WMn2Cd (P4/mmm)

WMn2Cd was derived from WMn2Ga (P4/mmm) by replacing Ga by Cd.

GPAW relaxed the cell in PBEsol, with GPAW's PBE PAW data sets, plane waves to 550 eV, Gaussian smearing of 0.1 eV. A copy was also relaxed with the machine-learned potential MACE-MPA-0 and r2SCAN (VASP).

Computing times, on virtual CPUs of a shared Intel Xeon server
Method | k-points | One run
PBEsol (GPAW) | 13×13×7 | 82 s on 6 CPUs
r2SCAN (VASP) | 13×13×7 | not given
SCAN+rVV10 (VASP) | 13×13×7 | not given
MACE-MPA-0 | n/a | under 1 s on 1 CPU
PBEsol+DMFT (w2dynamics) | 20×20×10 | not given
One run is the wall time to compute the 4-atom cell from scratch, at fixed geometry with those k-points, plus any analysis of its bands, orbitals and charges, which differs between methods. DMFT's k-points and times are for primitive cells, which can have fewer atoms, and one run covers its bands and all the iterations of its loop.

The formation energy's elemental references include antiferromagnetic fcc Mn. The Fermi velocity is from interpolated bands, which at times puts it 10 to 20% too low. The density of states is a broadened average over interpolated bands, and can be 20% or more from the value at the Fermi level itself. Bulk WMn2Cd was computed with parallel spins. At its relaxed geometry under PBEsol, one antiparallel start ends about 105 meV per magnetic atom higher, and no other order was tried.

data_WMn2Cd
_symmetry_space_group_name_H-M 'P4/mmm'
_symmetry_Int_Tables_number 123
_cell_length_a 3.04
_cell_length_b 3.04
_cell_length_c 6.114
_cell_angle_alpha 90
_cell_angle_beta 90
_cell_angle_gamma 90
loop_
_atom_site_label
_atom_site_fract_x
_atom_site_fract_y
_atom_site_fract_z
Mn1 0 0 0.2169
Cd1 0.5 0.5 0.5
W1 0.5 0.5 0

Formation energy (eV/atom): PBEsol gives 0.250, MACE-MPA-0 gives 0.187
Spin moment per atom (μB): PBEsol gives 0.50, r2SCAN gives 1.41
Volume per atom (Å³): PBEsol gives 14.13, MACE-MPA-0 gives 15.57
Bulk modulus (GPa): MACE-MPA-0 gives 121
Density of states at E_F (states/eV per atom): PBEsol gives 0.89, r2SCAN gives 0.59
Mean Fermi velocity (10⁵ m/s): PBEsol gives 1.6, r2SCAN gives 3.7

It has no band gap in PBEsol, and the states at the Fermi level are mainly Mn d. Dynamical mean-field theory (PBEsol+DMFT in w2dynamics; U = 6 eV and J = 0.76 eV on Mn d) describes the paramagnet at 600 K. Such results depend on U and J. The paramagnet is a metal whose quasiparticles are damped, so its mass enhancement is rough. It has a mass enhancement of 2.5 and unscreened d moments of up to 1.2 μB.

At 0 K, MACE-MPA-0 finds no imaginary vibration in a supercell of 16 atoms. In PBEsol it is unstable against its elements.